Relaxed structures: BiSb3S2Te4

One point defect at a time was put into BiSb3S2Te4: Te vacancy (site 3 of 4); S-on-Te antisite (site 3 of 4); Bi-on-Te antisite (site 3 of 4). The perfect cell has 30 atoms. Its lattice was held, and the atoms relaxed.

BiSb3S2Te4 (Cm), relaxed in PBE+D3(BJ):
{"group": "Cm", "cell": {"a": 7.24, "b": 4.179, "c": 19.33, "beta": 97.16}, "sites": [["Bi", "2a", 0.2037, 0, 0.6099], ["S", "2a", 0.393, 0, 0.1782], ["S", "2a", 0.3945, 0.5, 0.6825], ["Sb", "2a", 0.2041, 0.5, 0.1105], ["Sb", "2a", 0.2976, 0.5, 0.3938], ["Sb", "2a", 0.2999, 0, 0.9002], ["Te", "2a", 0.0008, 0.5, 0.5024], ["Te", "2a", 0.0031, 0, 0.009], ["Te", "2a", 0.1006, 0, 0.3038], ["Te", "2a", 0.1027, 0.5, 0.8097]]}

A neutral Te vacancy (site 3 of 4) in BiSb3S2Te4 (Cm), 30-atom cell, relaxed in PBE+D3(BJ):
29
Lattice="6.2699 -3.6199 0.0005 -0.0008 7.2385 -0.0002 -2.0889 1.206 19.1785" pbc="T T T"
Sb 1.62 0.96 1.833
Sb -0.023 5.355 1.833
Sb 4.313 -2.49 2.043
Te 4.114 2.375 3.596
Te 0 2.489 3.596
Te 2.112 -1.219 3.655
S 0.04 -0.023 6.052
S 4.213 -0.036 6.068
S 2.137 3.608 6.067
Bi 4.231 -2.442 7.447
Bi 2.111 1.176 7.455
Bi 0.036 4.822 7.455
Te 2.125 -1.227 9.522
Te 0.046 2.402 9.53
Te 4.212 2.378 9.53
Sb 0.046 -0.027 11.586
Sb 4.215 -0.007 11.605
Sb 2.112 3.592 11.605
Te 2.12 1.184 13.315
Te 0.033 4.811 13.315
Te 4.224 -2.439 13.367
S 1.773 -1.023 15.819
S 4.176 2.066 15.815
S 0.298 2.589 15.815
Sb 0.007 -0.004 17.15
Sb 4.148 0.043 17.168
Sb 2.036 3.625 17.168
Te 2.078 1.227 19.017
Te -0.024 4.826 19.017

A neutral S-on-Te antisite (site 3 of 4) in BiSb3S2Te4 (Cm), 30-atom cell, relaxed in PBE+D3(BJ):
30
Lattice="6.2699 -3.6199 0.0005 -0.0008 7.2385 -0.0002 -2.0889 1.206 19.1785" pbc="T T T"
Sb 4.17 -2.408 1.871
Sb 2.099 1.211 1.868
Sb 0 4.815 1.868
Te 2.148 -1.24 3.608
Te 4.123 2.378 3.609
Te 0.001 2.478 3.609
S 0.002 -0.001 6.056
S 4.177 0.001 6.1
S 2.086 3.621 6.1
Bi 4.182 -2.415 7.48
Bi 2.085 1.204 7.476
Bi -0.001 4.83 7.476
Te 2.095 -1.21 9.545
Te -0.001 2.413 9.548
Te 4.178 2.413 9.548
Sb 0 0 11.623
Sb 4.182 -0.004 11.634
Sb 2.093 3.618 11.634
Te 4.185 -2.416 13.349
Te 2.092 1.203 13.365
Te 0.003 4.825 13.364
S 2.144 -1.238 15.815
S -0.048 2.39 15.818
S 4.175 2.465 15.818
Sb 4.179 -0.172 17.135
Sb -0.153 0.088 17.14
Sb 2.238 3.705 17.135
S 4.184 -2.416 18.708
Te 2.088 1.205 19.075
Te -0.001 4.828 19.074

A neutral Bi-on-Te antisite (site 3 of 4) in BiSb3S2Te4 (Cm), 30-atom cell, relaxed in PBE+D3(BJ):
30
Lattice="6.2699 -3.6199 0.0005 -0.0008 7.2385 -0.0002 -2.0889 1.206 19.1785" pbc="T T T"
Sb 4.145 -2.393 1.916
Sb 2.12 1.234 1.897
Sb -0.009 4.786 1.897
Te 2.058 -1.188 3.641
Te 0.002 2.385 3.654
Te 4.204 2.424 3.654
S 0.002 -0.001 6.095
S 4.175 -0.005 6.085
S 2.091 3.625 6.085
Bi 4.174 -2.41 7.498
Bi 2.092 1.212 7.487
Bi -0.004 4.821 7.487
Te 2.089 -1.206 9.562
Te 0 2.408 9.561
Te 4.184 2.415 9.561
Sb -0.003 0.002 11.662
Sb 4.182 -0.008 11.659
Sb 2.097 3.62 11.659
Te 4.181 -2.414 13.395
Te 2.092 1.201 13.387
Te 0.005 4.826 13.387
S 2.253 -1.301 15.688
S -0.123 2.353 15.682
S 4.17 2.549 15.682
Sb 4.183 -0.115 17.045
Sb -0.109 0.063 17.043
Sb 2.19 3.674 17.045
Bi 4.184 -2.416 19.029
Te 2.081 1.196 19.004
Te 0.004 4.838 19.004
